Relaxed structures from a DFT study of C on O's site in PbTiO3 (P4mm)

They can include metastable forms and reference structures, such as a clean host or a free molecule. Learned potentials proposed many of the starting structures, and made any amorphous part.

A periodic cell (CO35Pb12Ti12, charge -2), relaxed in r2SCAN:
60
Lattice="7.6846 -3.8423 4.4826 3.8423 7.6846 -4.4826 -3.8423 7.6846 4.4826" pbc="T T T"
Pb 3.837 7.68 -4.401
O 3.839 5.764 -2.819
Ti 5.789 5.747 -2.365
O 1.931 1.934 -0.656
O 1.892 5.716 -0.631
O 5.759 5.827 -0.596
O 1.987 9.595 -0.607
Pb 3.963 7.818 0.006
Pb 7.545 7.811 0.006
Pb 3.955 11.399 0.021
Pb -0.006 3.829 0.102
Pb 3.816 3.855 0.109
Pb 7.703 3.858 0.097
Pb 0.012 7.679 0.113
Pb 0.007 11.542 0.09
O 7.681 1.912 1.64
O 1.897 3.859 1.648
O 0 9.614 1.637
O 1.907 -0.02 1.655
O 5.758 0.005 1.659
O -0.026 1.903 1.651
O 3.846 1.922 1.659
O 5.762 3.838 1.663
O 9.599 3.834 1.657
O 3.844 5.723 1.738
O 7.677 5.719 1.724
O 0.002 5.755 1.653
O 1.875 7.688 1.734
O 1.885 11.524 1.743
O 5.759 7.651 1.761
O 3.804 9.598 1.768
Ti 5.752 1.92 2.087
Ti 9.606 1.914 2.094
Ti 1.94 5.781 2.123
Ti 9.586 5.79 2.107
Ti 5.756 9.604 2.085
Ti 1.903 1.918 2.156
Ti 5.768 5.754 2.169
Ti 1.899 9.611 2.166
O 5.796 -1.931 3.923
O 5.722 1.919 3.853
O 1.906 5.704 3.888
O -1.91 5.801 3.925
O 5.803 5.778 3.928
O 1.88 9.612 3.93
O 5.767 9.606 3.884
C 1.909 1.92 4.058
Pb 3.701 3.707 4.484
Pb -0.03 7.672 4.589
Pb 3.856 7.676 4.565
O 5.769 7.689 6.101
O 5.79 0.006 6.22
O 3.875 1.918 6.234
O 5.8 3.83 6.182
O 1.916 3.874 6.241
O 0.007 5.796 6.222
O 3.831 5.802 6.178
Ti 5.773 1.921 6.646
Ti 5.737 5.732 6.552
Ti 1.925 5.771 6.643

A periodic cell (CO35Pb12Ti12), relaxed in r2SCAN:
60
Lattice="7.6846 -3.8423 4.4826 3.8423 7.6846 -4.4826 -3.8423 7.6846 4.4826" pbc="T T T"
Pb 3.859 7.732 -4.351
O 3.847 5.749 -2.747
Ti 5.77 5.784 -2.283
O 1.912 1.88 -0.631
O 1.895 5.757 -0.601
O 1.925 9.584 -0.553
O 5.774 5.761 -0.526
Pb 3.589 11.62 -0.091
Pb 7.748 3.892 0.045
Pb 0.017 3.843 0.136
Pb 3.808 3.891 0.119
Pb 0.078 7.662 0.132
Pb 3.858 7.806 0.082
Pb -0.015 11.534 0.15
O 5.765 0.022 1.73
O -0.022 1.896 1.713
O 3.862 1.946 1.721
O 7.686 1.915 1.651
O 5.768 3.845 1.71
O 9.597 3.846 1.688
O 1.901 3.865 1.669
O 0.009 5.731 1.714
O 7.705 5.745 1.671
O 5.768 7.618 1.729
O 1.881 7.673 1.745
O -0.017 9.6 1.694
O 1.888 11.511 1.721
O 1.968 -0.009 1.829
O 3.837 5.722 1.788
O 3.8 9.519 1.849
Ti 9.609 1.932 2.129
Ti 5.78 1.965 2.122
Ti 5.806 5.738 2.128
Ti 5.765 9.456 2.129
Ti 1.923 5.793 2.226
Ti 9.6 5.774 2.157
Ti 1.911 9.619 2.214
Ti 1.91 2.033 2.337
O 5.805 -2.099 3.712
O 5.779 1.931 3.896
O -1.916 5.825 3.91
O 5.835 5.764 3.902
O 5.771 9.685 3.905
O 1.897 5.77 3.993
O 1.871 9.597 3.976
C 1.905 2.307 4.208
Pb 4.062 3.906 4.339
Pb 3.816 0.13 4.526
Pb 3.875 7.761 4.528
Pb -0.127 7.809 4.595
O 1.905 3.211 5.297
O 5.783 3.829 6.138
O 3.811 5.663 6.078
O 5.724 7.676 6.136
O 5.795 -0.011 6.2
O 0.028 5.637 6.167
O 3.871 1.851 6.261
Ti 1.922 5.898 6.454
Ti 5.746 1.946 6.621
Ti 5.75 5.75 6.574

A periodic cell (CO35Pb12Ti12, atomic moments summing to 1.2 μB), relaxed in r2SCAN:
60
Lattice="7.6846 -3.8423 4.4826 3.8423 7.6846 -4.4826 -3.8423 7.6846 4.4826" pbc="T T T"
Pb 3.806 7.655 -4.429
O 3.843 5.76 -2.839
Ti 5.76 5.772 -2.375
O 1.926 1.931 -0.602
O 1.94 5.784 -0.619
O 5.753 5.802 -0.615
O 1.968 9.594 -0.614
Pb 7.682 3.845 0.084
Pb -0.035 3.865 0.061
Pb 3.849 3.878 0.06
Pb -0.001 7.681 0.094
Pb 3.849 7.698 0.118
Pb 7.655 7.698 0.133
Pb -0.002 11.528 0.088
Pb 3.856 11.5 0.129
O 1.916 -0.001 1.638
O -0.006 1.925 1.627
O 3.839 1.921 1.643
O 9.603 3.849 1.647
O 1.917 3.852 1.64
O 5.757 0 1.667
O 7.679 1.921 1.672
O 5.753 3.844 1.664
O 0.002 5.76 1.661
O 3.841 5.757 1.68
O 7.676 5.757 1.694
O 1.911 7.683 1.695
O -0.003 9.597 1.667
O 1.913 11.522 1.689
O 5.754 7.658 1.768
O 3.817 9.597 1.756
Ti 1.917 1.923 1.97
Ti 5.751 1.923 2.106
Ti 9.605 1.927 2.105
Ti 1.921 5.759 2.128
Ti 9.609 5.764 2.11
Ti 5.757 9.599 2.136
Ti 5.756 5.743 2.17
Ti 1.905 9.604 2.163
O 5.753 -1.878 3.92
O 5.726 1.923 3.868
O -1.879 5.745 3.921
O 1.916 5.722 3.886
O 5.749 5.717 3.929
O 1.896 9.61 3.921
O 5.763 9.605 3.922
C 1.915 1.917 4.008
Pb 0.018 7.656 4.55
Pb 3.828 3.824 4.62
Pb 3.855 7.685 4.573
O 5.763 0.006 6.154
O 3.861 1.913 6.244
O 5.763 3.832 6.18
O 0.002 5.763 6.16
O 3.835 5.762 6.172
O 5.76 7.684 6.15
O 1.914 3.861 6.25
Ti 5.779 1.913 6.645
Ti 1.915 5.781 6.644
Ti 5.762 5.761 6.606

A periodic cell (CO35Pb12Ti12, charge +2), relaxed in r2SCAN:
60
Lattice="7.6846 -3.8423 4.4826 3.8423 7.6846 -4.4826 -3.8423 7.6846 4.4826" pbc="T T T"
O 3.881 5.798 -2.775
Ti 5.768 5.643 -2.376
O 5.791 5.672 -0.607
O 1.922 5.828 -0.562
O 1.973 9.61 -0.554
O 1.911 1.837 -0.495
Pb 11.351 3.846 0.012
Pb 3.966 4.01 0.023
Pb 7.684 3.869 0.141
Pb -0.013 7.723 0.097
Pb 3.834 7.679 0.127
Pb -0.041 11.51 0.121
Pb 3.841 11.547 0.07
Pb 7.679 7.658 0.164
Ti 1.906 2.154 1.503
O -0.015 1.968 1.606
O 3.843 1.964 1.594
O 1.9 3.976 1.649
O 5.753 0.009 1.68
O 7.681 1.93 1.734
O 5.753 3.878 1.697
O 9.624 3.87 1.697
O -0.028 5.822 1.713
O 3.858 5.799 1.697
O 7.692 5.77 1.749
O 1.903 7.714 1.713
O -0.009 9.602 1.741
O 3.88 9.593 1.67
O 1.946 11.491 1.659
O 5.783 7.698 1.765
O 1.924 0.067 2.068
Ti 5.726 1.954 2.111
Ti 1.923 5.831 2.141
Ti 1.952 9.59 2.145
Ti 9.597 1.955 2.167
Ti 5.776 5.783 2.206
Ti 9.629 5.79 2.175
Ti 5.765 9.608 2.225
C 1.947 0.857 3.08
O 5.752 -1.95 3.873
O 5.725 1.935 3.879
O 1.9 5.835 3.913
O 1.955 9.597 3.908
O 5.755 5.747 3.969
O -1.915 5.8 3.976
O 5.794 9.652 3.987
Pb 7.503 0.199 4.499
Pb 0.173 7.665 4.457
Pb 3.887 3.873 4.607
Pb 3.868 7.707 4.636
O -0.029 5.794 6.114
O 5.774 0.047 6.233
O 3.812 1.938 6.186
O 1.901 3.833 6.159
O 5.714 3.867 6.177
O 3.848 5.763 6.188
O 5.78 7.692 6.24
Ti 1.912 5.763 6.597
Ti 5.748 1.952 6.695
Ti 5.77 5.771 6.675

A periodic cell (CO35Pb12Ti12, charge +4), relaxed in r2SCAN:
60
Lattice="7.6846 -3.8423 4.4826 3.8423 7.6846 -4.4826 -3.8423 7.6846 4.4826" pbc="T T T"
O 3.823 5.739 -2.717
Ti 5.785 5.724 -2.337
O 5.784 5.75 -0.573
O 1.894 9.602 -0.567
O 1.909 1.907 -0.397
O 1.916 5.741 -0.44
Pb 4.091 3.877 -0.048
Pb 3.981 7.751 0.042
Pb -0.031 11.488 0.134
Pb 7.691 3.813 0.173
Pb 7.684 7.628 0.158
Pb 3.698 11.416 0.166
Ti 1.902 1.765 1.454
O 3.848 5.802 1.5
Ti 1.883 5.947 1.519
O 3.812 1.865 1.637
O -0.009 5.739 1.58
O 1.912 7.731 1.628
O 1.956 -0.058 1.658
O 5.765 -0.09 1.694
O 5.739 3.825 1.702
O 7.667 5.762 1.711
O 5.749 7.712 1.691
O -0.036 9.586 1.749
O 3.847 9.581 1.749
O 0.042 1.89 1.754
O 7.685 1.861 1.756
O 9.592 3.796 1.756
O 1.864 11.493 1.807
O 1.954 3.791 1.909
Ti 5.711 1.874 2.093
Ti 5.738 5.771 2.125
Ti 9.583 1.887 2.211
Ti 9.619 5.74 2.159
Ti 1.916 9.614 2.205
Ti 5.758 9.582 2.291
C 1.963 4.036 3.2
O 1.948 5.335 3.453
O 5.726 1.834 3.865
O 5.739 5.757 3.899
O 5.738 -1.909 4.003
O -1.868 5.679 3.972
O 1.917 9.57 3.965
O 5.753 9.533 4.06
Pb 7.414 0.069 4.417
Pb 7.52 4.004 4.47
Pb 0.145 7.486 4.536
Pb 3.878 7.644 4.643
Pb 7.529 11.331 4.568
Pb 3.964 3.729 4.722
O 5.763 -0.02 6.159
O 0.027 5.683 6.17
O 3.845 1.89 6.29
O 1.952 3.783 6.304
O 5.814 3.84 6.324
O 3.863 5.71 6.255
O 5.741 7.65 6.279
Ti 5.779 1.88 6.699
Ti 1.921 5.68 6.721
Ti 5.753 5.738 6.718

A periodic cell (CO35Pb12Ti12, charge -1, atomic moments summing to 0.6 μB), relaxed in r2SCAN:
60
Lattice="7.6846 -3.8423 4.4826 3.8423 7.6846 -4.4826 -3.8423 7.6846 4.4826" pbc="T T T"
Pb 3.819 7.671 -4.42
O 3.84 5.762 -2.832
Ti 5.77 5.755 -2.365
O 1.919 1.933 -0.635
O 1.902 5.75 -0.626
O 5.761 5.788 -0.606
O 1.99 9.598 -0.623
Pb 3.88 7.775 0.043
Pb -0.012 3.839 0.07
Pb 3.825 3.867 0.081
Pb 7.687 3.854 0.079
Pb -0.002 7.676 0.097
Pb 7.629 7.767 0.075
Pb 3.871 11.44 0.08
Pb -0.014 11.538 0.08
O -0.034 1.916 1.6
O 3.851 1.922 1.615
O 9.596 3.841 1.644
O 0 5.755 1.647
O -0.003 9.606 1.646
O 1.913 -0.003 1.67
O 5.753 -0.002 1.656
O 7.678 1.912 1.65
O 1.899 3.846 1.666
O 5.759 3.842 1.656
O 3.835 5.734 1.714
O 7.675 5.744 1.692
O 1.886 7.686 1.705
O 5.753 7.66 1.736
O 1.905 11.519 1.7
O 3.801 9.593 1.762
Ti 1.904 1.92 2.08
Ti 5.743 1.92 2.082
Ti 9.6 1.921 2.101
Ti 1.93 5.773 2.131
Ti 9.598 5.777 2.093
Ti 5.755 9.599 2.098
Ti 5.759 5.753 2.153
Ti 1.893 9.603 2.163
O 5.761 -1.906 3.906
O 5.699 1.921 3.85
O 1.901 5.733 3.888
O -1.883 5.76 3.921
O 5.784 5.756 3.911
O 1.882 9.609 3.923
O 5.767 9.598 3.891
C 1.906 1.915 4.031
Pb 3.779 3.739 4.53
Pb -0.009 7.666 4.564
Pb 3.852 7.671 4.561
O 5.763 7.687 6.119
O 5.764 0.009 6.163
O 3.874 1.918 6.237
O 5.782 3.831 6.173
O 1.91 3.858 6.221
O -0.002 5.772 6.181
O 3.832 5.779 6.173
Ti 5.784 1.917 6.645
Ti 5.743 5.748 6.576
Ti 1.916 5.768 6.627

A periodic cell (CO35Pb12Ti12, charge +1, atomic moments summing to 0.7 μB), relaxed in r2SCAN:
60
Lattice="7.6846 -3.8423 4.4826 3.8423 7.6846 -4.4826 -3.8423 7.6846 4.4826" pbc="T T T"
O 3.851 5.756 -2.752
Ti 5.769 5.708 -2.369
O 5.802 5.674 -0.602
O 1.9 1.839 -0.484
O 1.87 5.794 -0.548
O 1.979 9.617 -0.546
Pb 11.364 3.875 0.045
Pb 3.958 4.001 0.034
Pb 7.69 3.885 0.127
Pb -0.004 7.716 0.116
Pb 3.872 7.712 0.057
Pb 7.649 7.699 0.08
Pb -0.036 11.524 0.144
Pb 3.827 11.543 0.065
O -0.063 1.976 1.538
O 3.884 1.979 1.507
Ti 1.906 2.117 1.585
O 3.886 9.584 1.648
O 5.762 0.004 1.673
O 7.682 1.928 1.708
O 5.764 3.88 1.679
O 9.621 3.859 1.715
O 1.89 3.954 1.706
O -0.031 5.819 1.721
O 3.855 5.775 1.728
O 1.883 7.716 1.739
O 1.952 11.51 1.654
O 7.696 5.753 1.761
O 5.786 7.69 1.761
O -0.011 9.614 1.753
O 1.925 0.062 2.11
Ti 5.738 1.953 2.084
Ti 1.959 9.604 2.133
Ti 9.59 1.949 2.182
Ti 1.94 5.832 2.155
Ti 5.782 5.786 2.199
Ti 9.609 5.803 2.175
Ti 5.772 9.604 2.206
C 1.937 0.92 3.163
O 5.755 -1.997 3.842
O 5.716 1.948 3.856
O 1.918 5.842 3.928
O 1.981 9.612 3.893
O 5.758 5.745 3.963
O -1.927 5.814 3.99
O 5.789 9.655 3.966
Pb 7.511 0.173 4.533
Pb 0.16 7.686 4.478
Pb 3.902 3.862 4.587
Pb 3.875 7.696 4.624
O 1.91 3.814 6.123
O -0.013 5.775 6.103
O 3.82 1.932 6.167
O 5.721 3.865 6.182
O 3.85 5.75 6.176
O 5.757 7.679 6.241
O 5.776 0.054 6.273
Ti 1.912 5.749 6.569
Ti 5.747 1.949 6.707
Ti 5.762 5.767 6.688

A periodic cell (CO35Pb12Ti12, charge +3, atomic moments summing to 0.7 μB), relaxed in r2SCAN:
60
Lattice="7.6846 -3.8423 4.4826 3.8423 7.6846 -4.4826 -3.8423 7.6846 4.4826" pbc="T T T"
O 3.887 5.79 -2.801
Ti 5.769 5.582 -2.419
O 5.791 5.626 -0.648
O 1.948 5.845 -0.573
O 1.992 9.573 -0.577
O 1.907 1.895 -0.483
Pb 11.336 3.814 -0.021
Pb 3.997 4.037 -0.015
Pb 7.667 3.867 0.138
Pb -0.037 7.726 0.078
Pb -0.055 11.498 0.088
Pb 3.864 11.522 0.064
Pb 7.734 7.643 0.231
Pb 3.762 7.669 0.156
Ti 1.908 2.213 1.427
O 0.023 1.936 1.614
O 3.803 1.956 1.614
O 1.94 11.458 1.624
O 5.735 0.009 1.68
O 5.74 3.877 1.692
O 9.628 3.861 1.674
O 1.887 3.975 1.655
O -0.027 5.824 1.706
O 3.845 5.798 1.688
O 7.692 5.771 1.745
O 1.908 7.711 1.691
O -0.016 9.588 1.738
O 3.87 9.587 1.687
O 7.672 1.918 1.754
O 5.777 7.698 1.756
O 1.943 0.029 2.084
Ti 5.705 1.956 2.103
Ti 1.913 5.839 2.142
Ti 9.596 1.955 2.151
Ti 5.764 5.784 2.206
Ti 9.651 5.767 2.154
Ti 1.937 9.584 2.154
Ti 5.755 9.6 2.239
C 1.938 0.791 3.049
O 5.739 -1.923 3.884
O 5.713 1.927 3.876
O 1.894 5.84 3.909
O 1.928 9.6 3.915
O 5.746 5.746 3.971
O -1.904 5.785 3.983
O 5.794 9.635 4.003
Pb 7.472 0.23 4.45
Pb 0.182 7.64 4.449
Pb 3.884 3.876 4.622
Pb 3.856 7.71 4.638
O -0.028 5.77 6.095
O 5.774 0.033 6.196
O 3.817 1.927 6.214
O 1.908 3.826 6.184
O 5.708 3.869 6.206
O 3.843 5.768 6.197
O 5.784 7.683 6.231
Ti 1.903 5.769 6.603
Ti 5.754 1.957 6.703
Ti 5.766 5.784 6.661

A periodic cell (CO35Pb12Ti12, charge +6), relaxed in r2SCAN:
60
Lattice="7.6846 -3.8423 4.4826 3.8423 7.6846 -4.4826 -3.8423 7.6846 4.4826" pbc="T T T"
O 3.803 5.683 -2.746
Ti 5.761 5.71 -2.397
O 5.775 5.721 -0.632
O 1.917 9.654 -0.572
O 1.886 1.964 -0.398
O 1.875 5.704 -0.432
Pb 4.099 3.874 -0.14
Pb 3.971 7.727 0.016
Pb 7.673 3.824 0.147
Pb 3.684 11.442 0.123
Pb -0.043 11.499 0.105
Pb 7.646 7.583 0.153
Ti 1.91 1.749 1.464
O 3.821 5.765 1.461
Ti 1.867 5.951 1.466
O 1.897 -0.048 1.637
O 3.824 1.819 1.59
O 5.708 3.811 1.629
O 1.887 7.712 1.581
O 5.797 -0.076 1.742
O 0.07 2.025 1.746
O 0.033 5.625 1.71
O 5.742 7.683 1.729
O -0.077 9.559 1.75
O 3.838 9.558 1.72
O 1.893 11.477 1.7
O 7.672 1.912 1.804
O 9.646 3.806 1.793
O 7.644 5.721 1.753
Ti 5.679 1.924 2.127
Ti 5.685 5.733 2.115
Ti 1.915 9.601 2.142
Ti 9.546 1.913 2.199
Ti -1.867 5.645 2.198
Ti 9.597 5.736 2.153
Ti 5.693 9.564 2.296
O 2.172 3.712 2.356
C 2.549 4.36 3.357
O 2.189 5.528 3.625
O 5.592 2.051 3.907
O 5.588 5.567 3.886
O 1.917 9.555 3.899
O 5.738 -1.937 3.997
O -1.902 5.601 3.953
O 5.733 9.551 4.066
Pb 7.375 -0.022 4.395
Pb 7.489 4.014 4.383
Pb 0.176 7.557 4.541
Pb 7.504 11.327 4.541
Pb 3.851 7.667 4.649
Pb 4.002 3.717 4.959
O 5.696 -0.027 6.117
O 0.021 5.697 6.141
O 3.814 1.915 6.221
O 5.76 3.784 6.195
O 3.852 5.625 6.211
O 1.938 3.766 6.27
O 5.686 7.631 6.308
Ti 1.881 5.686 6.711
Ti 5.768 5.803 6.717

A periodic cell (CO35Pb12Ti12, charge +5, atomic moments summing to 0.8 μB), relaxed in r2SCAN:
60
Lattice="7.6846 -3.8423 4.4826 3.8423 7.6846 -4.4826 -3.8423 7.6846 4.4826" pbc="T T T"
O 3.832 5.705 -2.748
Ti 5.773 5.718 -2.376
O 5.785 5.732 -0.612
O 1.94 9.655 -0.566
O 1.922 5.722 -0.472
O 1.913 1.932 -0.408
Pb 4.103 3.866 -0.083
Pb 4.009 7.759 0.026
Pb -0.021 11.477 0.106
Pb 7.678 3.822 0.168
Pb 7.668 7.614 0.17
Pb 3.684 11.401 0.204
Ti 1.907 1.75 1.446
Ti 1.887 5.961 1.431
O 3.834 5.782 1.483
O 1.953 -0.062 1.629
O 0.017 5.707 1.589
O 1.922 7.731 1.56
O 5.761 -0.08 1.719
O 3.8 1.883 1.656
O 5.733 3.823 1.685
O 7.659 5.754 1.743
O 5.74 7.69 1.725
O -0.046 9.57 1.747
O 3.854 9.566 1.748
O 1.9 11.476 1.738
O 0.06 1.926 1.752
O 7.681 1.87 1.767
O 9.618 3.8 1.761
Ti 5.695 1.886 2.107
O 1.984 3.793 2.111
Ti 5.714 5.755 2.146
Ti 9.572 1.89 2.162
Ti -1.882 5.687 2.203
Ti 9.628 5.744 2.159
Ti 1.913 9.594 2.177
Ti 5.745 9.561 2.331
C 2.003 4.273 3.292
O 1.98 5.522 3.525
O 5.72 1.883 3.883
O 5.678 5.688 3.918
O 1.908 9.56 3.935
O 5.734 -1.916 4.017
O -1.815 5.612 3.959
O 5.746 9.531 4.104
Pb 7.395 0.048 4.38
Pb 7.487 3.991 4.435
Pb 0.147 7.503 4.526
Pb 7.523 11.343 4.55
Pb 3.857 7.642 4.637
Pb 3.973 3.707 4.83
O 5.754 -0.026 6.131
O 0.036 5.668 6.137
O 3.844 5.677 6.241
O 3.839 1.872 6.329
O 5.785 3.812 6.251
O 5.719 7.627 6.279
O 1.945 3.763 6.357
Ti 1.906 5.679 6.734
Ti 5.761 5.758 6.706

A periodic cell (CO35Pb12Ti12, charge -2), relaxed in r2SCAN:
60
Lattice="7.6846 -3.8423 4.4826 3.8423 7.6846 -4.4826 -3.8423 7.6846 4.4826" pbc="T T T"
Pb 4.015 7.669 -4.266
O 3.82 5.628 -2.767
Ti 5.767 5.762 -2.254
O 1.924 1.966 -0.635
O 1.915 5.759 -0.612
O 1.922 9.612 -0.62
O 5.783 5.681 -0.452
Pb 3.885 7.693 0.03
Pb 7.627 7.686 0.024
Pb 0.018 3.845 0.092
Pb 3.829 3.845 0.099
Pb 7.704 3.835 0.087
Pb 0.003 7.694 0.087
Pb 0.018 11.526 0.077
Pb 3.831 11.527 0.101
O 1.908 3.909 1.614
O -0.006 5.783 1.644
O 5.769 7.684 1.624
O -0.012 9.605 1.649
O 1.918 11.468 1.62
O 5.712 0.004 1.724
O 7.683 1.906 1.661
O -0.019 2.036 1.705
O 3.87 2.049 1.73
O 5.813 3.847 1.688
O 9.65 3.835 1.703
O 3.845 5.764 1.668
O 7.702 5.763 1.661
O 1.916 7.692 1.655
O 3.845 9.593 1.672
C 1.924 -0.002 1.802
Ti 5.759 1.934 2.146
Ti 9.614 1.912 2.113
Ti 1.919 5.773 2.122
Ti 5.771 5.761 2.082
Ti 9.613 5.782 2.101
Ti 1.924 9.609 2.13
Ti 5.771 9.607 2.109
Ti 1.918 1.919 2.214
O -1.913 5.724 3.844
O 5.766 5.782 3.848
O 5.761 -1.903 3.922
O 5.777 1.945 3.904
O 1.943 5.716 3.881
O 5.737 9.543 3.868
O 1.957 9.654 3.889
O 1.928 2.003 4.015
Pb 3.808 3.851 4.567
Pb 3.804 7.689 4.564
Pb -0.16 7.678 4.707
O 5.746 0.023 6.13
O 3.845 1.921 6.148
O 5.754 3.856 6.136
O 3.824 5.771 6.143
O 5.716 7.67 6.115
O 1.945 3.835 6.186
O 0.029 5.64 6.218
Ti 5.756 1.915 6.569
Ti 5.754 5.772 6.576
Ti 1.915 5.754 6.651

A periodic cell (CO35Pb12Ti12), relaxed in r2SCAN:
60
Lattice="7.6846 -3.8423 4.4826 3.8423 7.6846 -4.4826 -3.8423 7.6846 4.4826" pbc="T T T"
Pb 3.878 7.651 -4.256
O 3.794 5.598 -2.716
Ti 5.778 5.736 -2.302
O 1.876 5.825 -0.559
O 1.957 9.622 -0.591
O 1.906 1.942 -0.465
O 5.82 5.702 -0.526
Pb 3.964 3.992 0.027
Pb 7.723 3.862 0.11
Pb -0.019 7.73 0.122
Pb 3.797 7.681 0.069
Pb 7.709 7.671 0.084
Pb -0.016 11.504 0.142
Pb 3.834 11.525 0.114
O -0.058 2.087 1.576
Ti 1.907 2.096 1.564
O 3.901 2.091 1.567
O 1.905 3.987 1.621
O 5.795 7.72 1.649
O 1.954 11.461 1.596
O 7.673 1.93 1.699
O 5.812 3.907 1.669
O 9.663 3.854 1.742
O -0.035 5.829 1.71
O 3.857 5.804 1.68
O 7.713 5.793 1.703
O 1.911 7.721 1.689
O 3.893 9.584 1.668
O 5.718 0.01 1.75
O -0.031 9.619 1.758
C 1.923 0.046 1.934
Ti 5.747 1.984 2.106
Ti 5.777 5.809 2.127
Ti 9.619 5.803 2.13
Ti 1.96 9.614 2.15
Ti 9.593 1.926 2.165
Ti 1.918 5.83 2.153
Ti 5.786 9.599 2.241
O 1.92 0.934 3.034
O 5.729 -1.912 3.914
O 5.748 2.004 3.876
O 1.956 5.771 3.911
O 5.737 5.771 3.894
O 2.011 9.678 3.904
O -1.92 5.781 3.975
O 5.754 9.546 3.996
Pb 7.542 0.186 4.523
Pb 3.879 3.896 4.616
Pb 3.812 7.694 4.618
Pb -0.018 7.658 4.696
O 5.743 0.076 6.195
O 3.834 1.934 6.193
O 1.951 3.785 6.18
O 5.718 3.879 6.188
O 0.052 5.615 6.154
O 3.837 5.738 6.182
O 5.679 7.644 6.242
Ti 1.919 5.734 6.643
Ti 5.738 1.953 6.686
Ti 5.759 5.789 6.698

A periodic cell (CO35Pb12Ti12, charge +2), relaxed in r2SCAN:
60
Lattice="7.6846 -3.8423 4.4826 3.8423 7.6846 -4.4826 -3.8423 7.6846 4.4826" pbc="T T T"
O 3.904 5.802 -2.715
Ti 5.777 5.607 -2.236
O 1.921 5.846 -0.556
O 1.982 9.612 -0.576
O 1.912 1.943 -0.502
O 5.806 5.684 -0.47
Pb 11.436 3.802 0.016
Pb 3.964 3.99 0.062
Pb -0.03 7.738 0.087
Pb -0.005 11.507 0.113
Pb 3.805 11.547 0.096
Pb 7.7 3.855 0.159
Pb 7.739 7.635 0.18
Pb 3.76 7.661 0.162
Ti 1.898 2.116 1.467
O -0.003 1.996 1.594
O 3.837 1.997 1.589
O 1.897 3.973 1.617
O 1.946 11.451 1.634
O 5.732 0.013 1.689
O 7.688 1.928 1.742
O 5.766 3.876 1.712
O 9.653 3.864 1.691
O -0.035 5.829 1.682
O 3.842 5.796 1.733
O 7.713 5.766 1.749
O 1.9 7.708 1.707
O 5.794 7.716 1.739
O -0.015 9.601 1.741
O 3.88 9.59 1.716
C 1.921 0.035 2.004
Ti 5.721 1.958 2.113
Ti 1.897 5.815 2.149
Ti 9.611 1.959 2.171
Ti 5.772 5.801 2.171
Ti 9.645 5.782 2.151
Ti 1.95 9.588 2.169
Ti 5.769 9.614 2.24
O 1.937 0.832 2.986
O 5.757 -1.925 3.897
O 5.728 1.951 3.884
O -1.907 5.769 3.922
O 1.859 5.82 3.919
O 5.761 5.775 3.942
O 1.945 9.603 3.931
O 5.825 9.636 4.003
Pb 7.527 0.206 4.476
Pb 0.125 7.633 4.477
Pb 3.88 3.903 4.608
Pb 3.853 7.713 4.63
O 5.766 0.042 6.186
O 3.81 1.959 6.18
O 1.903 3.843 6.183
O 5.71 3.892 6.177
O -0.038 5.785 6.174
O 3.847 5.784 6.182
O 5.79 7.706 6.224
Ti 5.741 1.957 6.65
Ti 1.914 5.765 6.622
Ti 5.78 5.803 6.656

A periodic cell (CO35Pb12Ti12, charge +4), relaxed in r2SCAN:
60
Lattice="7.6846 -3.8423 4.4826 3.8423 7.6846 -4.4826 -3.8423 7.6846 4.4826" pbc="T T T"
O 3.846 5.784 -2.866
C 5.822 7.605 -1.875
O 5.844 6.531 -1.145
O 1.907 5.804 -0.577
O 1.945 9.559 -0.513
O 1.915 1.898 -0.435
Pb 11.256 3.91 -0.063
Pb 3.985 3.945 0.025
Pb 7.684 3.853 0.136
Pb -0.025 7.678 0.116
Pb 3.681 7.677 0.18
Pb 7.842 7.689 0.292
O 3.844 1.958 1.505
Ti 1.895 2.091 1.501
Ti 1.884 13.328 1.517
O 0.005 1.894 1.609
O 1.926 3.876 1.65
O 1.948 11.51 1.639
O 5.754 0.015 1.683
O 7.667 1.953 1.707
O 5.743 3.902 1.673
O 9.588 3.863 1.678
O -0.019 5.776 1.746
O 3.855 5.769 1.701
O 3.868 9.601 1.694
O 7.684 5.78 1.805
O 1.887 7.692 1.781
O 5.776 7.687 1.808
O -0.021 9.616 1.759
Ti 9.595 1.936 2.144
Ti 5.739 1.958 2.109
Ti 1.937 9.605 2.143
Ti 1.941 5.794 2.156
Ti 9.616 5.755 2.214
Ti -1.92 5.8 2.261
Ti 5.759 5.787 2.257
Ti 5.755 9.576 2.256
O 1.984 1.05 3.228
O 5.704 -1.941 3.857
O 5.751 1.94 3.882
O 1.966 5.765 3.913
O 1.952 9.633 3.901
O 5.743 5.727 4.026
O 5.707 9.661 4.014
O -1.907 5.858 4.078
Pb 0.241 7.696 4.411
Pb 7.521 0.193 4.49
Pb 0.149 3.752 4.538
Pb 7.532 7.53 4.546
Pb 3.891 3.862 4.641
Pb 3.853 7.692 4.633
O 0.019 5.735 5.982
O 1.931 3.795 6.166
O 3.855 5.732 6.224
O 5.756 7.669 6.245
O 5.819 0.036 6.317
O 3.865 1.925 6.302
O 5.749 3.847 6.252
Ti 1.884 5.763 6.572
Ti 5.749 5.771 6.693
